Relaxed structures: ScInN2

In ScInN2, every Sc atom was replaced by Al, Ga, Y or Lu. Each began in the structure of ScInN2, and the atoms and the lattice relaxed within its symmetry.

YInN2 (P3m1), relaxed in LDA (VASP):
{"group": "P3m1", "cell": {"a": 3.691, "c": 5.454}, "sites": [["In", "1c", "2/3", "1/3", 0.9924], ["N", "1a", 0, 0, 0.8999], ["N", "1c", "2/3", "1/3", 0.3855], ["Y", "1a", 0, 0, 0.4822]]}

LuInN2 (P3m1), held on the lattice of ScInN2, relaxed in LDA (VASP):
{"group": "P3m1", "cell": {"a": 3.511, "c": 5.398}, "sites": [["In", "1c", "2/3", "1/3", 0.9959], ["Lu", "1a", 0, 0, 0.4901], ["N", "1a", 0, 0, 0.8881], ["N", "1c", "2/3", "1/3", 0.386]]}
